Crystal record: Sr4Mn2O7 (Cmce)

The starting structure is that of Ca4Mn2O7 (Cmce), with Ca replaced by Sr.

VASP relaxed the atoms and the lattice in PBE+U, with PBE PAW potentials (O, Mn_pv, Sr_sv), a 520 eV cutoff, Gaussian smearing of 0.05 eV, U = 3.9 eV on Mn d and 5×5×2 k-points along the computed cell's own vectors. r2SCAN was run once at that geometry, with no U, from the same starting spins. The spins are collinear and spin–orbit coupling is left out, so no moment has an orbital part. An atom's moment is the part within a sphere round it, so the atoms' moments needn't add up to the cell's. In a test, such moments on V to Ni lay typically 0.2 to 0.4 μB from measured ordered moments. In a test, a search of spin orders like the one below ended with antiparallel spins for three in four known antiferromagnets, and with parallel ones for seven in eight ferromagnets.

Computing times, on virtual CPUs of a shared Intel Xeon server
Method | k-points | Work | Runs | Total CPU time
PBE+U (VASP) | 5×5×2 | 1 cell of 26 atoms, relaxed | 6 | 4.7 h
r2SCAN (VASP) | 5×5×2 | 1 cell of 26 atoms, fixed geometry | 1 | 94 min
A total includes any relaxation, mostly from another method's geometry, and further runs for band edges, spin states, other properties or references, whose cells and meshes can differ.

The PBE+U formation energy is against the pure elements, each relaxed by the same method but with no U on Mn. It includes the fitted corrections of Wang et al. (2021) that the Materials Project uses: −0.687 eV for each O and −1.668 eV for each Mn. In a test on known compounds, such values lay typically 0.05 eV per atom from measured enthalpies, and over 0.18 in one case of ten. It doesn't show whether the crystal is stable against other compounds.

The crystal is orthorhombic (Cmce). Its 26-atom cell in JSON:
{"lattice_angstrom": [[6.3728, -2.7753, 0.0], [6.3728, 2.7753, 0.0], [0.0, 0.0, 10.813]], "species": ["O", "O", "O", "O", "O", "O", "O", "O", "O", "O", "O", "O", "O", "O", "Mn", "Mn", "Mn", "Mn", "Sr", "Sr", "Sr", "Sr", "Sr", "Sr", "Sr", "Sr"], "fractional": [[0.5, 0.5, 0.0], [0.0, 0.0, 0.5], [0.9585, 0.0415, 0.7802], [0.4585, 0.5415, 0.7198], [0.5415, 0.4585, 0.2802], [0.0415, 0.9585, 0.2198], [0.1166, 0.5714, 0.3836], [0.9286, 0.3834, 0.1164], [0.3834, 0.9286, 0.8836], [0.5714, 0.1166, 0.6164], [0.8834, 0.4286, 0.6164], [0.0714, 0.6166, 0.8836], [0.4286, 0.8834, 0.3836], [0.6166, 0.0714, 0.1164], [0.7578, 0.2422, 0.1254], [0.7422, 0.2578, 0.6254], [0.2578, 0.7422, 0.3746], [0.2422, 0.7578, 0.8746], [0.9253, 0.3704, 0.3734], [0.1296, 0.5747, 0.1266], [0.5747, 0.1296, 0.8734], [0.3704, 0.9253, 0.6266], [0.6296, 0.0747, 0.3734], [0.4253, 0.8704, 0.1266], [0.8704, 0.4253, 0.8734], [0.0747, 0.6296, 0.6266]]}

Spin moments in μB, in the same order of atoms:
PBE+U: 0.00 0.00 −0.03 −0.03 0.03 0.03 −0.02 −0.02 0.02 0.02 0.02 0.02 −0.02 −0.02 3.79 −3.79 3.79 −3.79 0.00 0.00 0.00 0.00 0.00 0.00 0.00 0.00
r2SCAN: 0.00 0.00 −0.08 −0.08 0.08 0.08 0.00 0.00 0.00 0.00 0.00 0.00 0.00 0.00 3.60 −3.60 3.60 −3.60 0.00 0.00 0.00 0.00 0.00 0.00 0.00 0.00

Net spin moment of the 26-atom cell: PBE+U gives 0.00 μB, r2SCAN gives 0.00 μB
Formation energy: PBE+U gives −2.755 eV/atom
Volume: PBE+U gives 14.71 Å³ per atom

In PBE+U the state given has antiparallel spins that cancel, and a gap at the computed k-points. Its spins started with sizes of 5 μB on Mn. The crystal was first relaxed from a start with parallel spins, and two other patterns of signs were then tried at that geometry. The lower lay 20 meV per atom of Mn below the first state, so it was relaxed in its turn and is the one given. The first had parallel spins, with a net moment of 16.00 μB for this cell. An order that wasn't tried may lie lower. The relaxation kept the symmetry of the atoms and their starting spins. Any distortions of under 0.02 Å were then averaged out.